Relaxed structures: PbHg2Zn3Se6

In PbHg2Zn3Se6, one Hg atom in 6 (4-fold site) was replaced by Al, In or Tl. All runs used one cell of 36 atoms, in which the atoms and the lattice relaxed.

Al substituting for Hg (4-fold site) in PbHg2Zn3Se6 (Cm), 1 in 6, relaxed in PBE:
36
Lattice="-7.5942 -6.2505 0.6665 -7.5942 6.2505 0.6665 3.3907 0 -10.7559" pbc="T T T"
Hg -0.554 -2.016 -9.76
Hg -0.554 2.016 -9.76
Al -8.064 0 -9.12
Zn -3.756 -4.158 -8.812
Zn -3.845 0 -8.786
Zn -3.756 4.158 -8.812
Se -2.627 -2.056 -8.082
Se -2.627 2.056 -8.082
Se -9.992 0 -7.602
Se -6.107 0 -7.613
Se -5.905 -4.204 -7.55
Se -5.905 4.204 -7.55
Zn 1.561 0 -6.8
Zn -6.095 -2.149 -6.155
Zn -6.095 2.149 -6.155
Zn -1.78 -2.072 -5.735
Zn -1.78 2.072 -5.735
Se -0.42 0 -5.23
Zn -9.287 0 -5.129
Se -8.034 -2.114 -4.581
Se -4.105 -2.095 -4.6
Se -8.034 2.114 -4.581
Se -4.105 2.095 -4.6
Se -11.587 0 -3.972
Pb -5.537 -4.256 -3.183
Pb -5.573 0 -3.235
Pb -5.537 4.256 -3.183
Hg -1.355 0 -1.27
Se -3.891 0 -0.804
Se -7.409 -4.131 -0.513
Se -7.352 0 -0.487
Se -7.409 4.131 -0.513
Hg -8.984 -2.048 -0.435
Hg -8.984 2.048 -0.435
Se -11.519 -1.913 0.124
Se -11.519 1.913 0.124

In substituting for Hg (4-fold site) in PbHg2Zn3Se6 (Cm), 1 in 6, relaxed in PBE:
36
Lattice="-7.6377 -6.2718 0.6112 -7.6377 6.2718 0.6112 3.33 0 -10.7874" pbc="T T T"
Hg -0.63 -2.021 -9.842
Hg -0.63 2.021 -9.842
In -8.209 0 -9.301
Zn -3.902 -4.172 -8.827
Zn -3.897 0 -8.808
Zn -3.902 4.172 -8.827
Se -2.687 -2.089 -8.157
Se -2.687 2.089 -8.157
Se -6.072 -4.197 -7.609
Se -10.271 0 -7.585
Se -6.098 0 -7.594
Se -6.072 4.197 -7.609
Zn 1.438 0 -6.813
Zn -6.206 -2.13 -6.2
Zn -6.206 2.13 -6.2
Zn -1.832 -2.082 -5.804
Zn -1.832 2.082 -5.804
Se -0.534 0 -5.253
Zn -9.435 0 -5.199
Se -8.175 -2.099 -4.651
Se -4.186 -2.084 -4.675
Se -8.175 2.099 -4.651
Se -4.186 2.084 -4.675
Se -11.783 0 -4.094
Pb -5.576 -4.21 -3.256
Pb -5.621 0 -3.266
Pb -5.576 4.21 -3.256
Hg -1.334 0 -1.257
Se -3.88 0 -0.85
Hg -8.939 -2.095 -0.595
Hg -8.939 2.095 -0.595
Se -7.37 -4.194 -0.508
Se -7.37 0 -0.487
Se -7.37 4.194 -0.508
Se -11.508 -2.105 -0.18
Se -11.508 2.105 -0.18

Tl substituting for Hg (4-fold site) in PbHg2Zn3Se6 (Cm), 1 in 6, relaxed in PBE:
36
Lattice="-7.65 -6.2502 0.6006 -7.65 6.2502 0.6006 3.315 0 -10.8577" pbc="T T T"
Hg -0.661 -2.063 -9.942
Hg -0.661 2.063 -9.942
Tl -8.337 0 -9.492
Zn -3.966 -4.167 -8.814
Zn -3.929 0 -8.817
Zn -3.966 4.167 -8.814
Se -2.688 -2.093 -8.225
Se -2.688 2.093 -8.225
Se -6.158 -4.158 -7.654
Se -6.158 4.158 -7.654
Se -6.101 0 -7.632
Se -10.418 0 -7.531
Zn 1.386 0 -6.858
Zn -6.256 -2.078 -6.25
Zn -6.256 2.078 -6.25
Zn -1.835 -2.084 -5.868
Zn -1.835 2.084 -5.868
Se -0.573 0 -5.29
Zn -9.508 0 -5.218
Se -4.198 -2.082 -4.754
Se -4.198 2.082 -4.754
Se -8.215 -2.081 -4.673
Se -8.215 2.081 -4.673
Se -11.882 0 -4.117
Pb -5.609 -4.142 -3.301
Pb -5.547 0 -3.29
Pb -5.609 4.142 -3.301
Hg -1.291 0 -1.21
Se -3.832 0 -0.852
Hg -8.886 -2.099 -0.69
Hg -8.886 2.099 -0.69
Se -7.356 0 -0.454
Se -7.323 -4.198 -0.442
Se -11.442 -2.255 -0.404
Se -11.442 2.255 -0.404
Se -7.323 4.198 -0.442
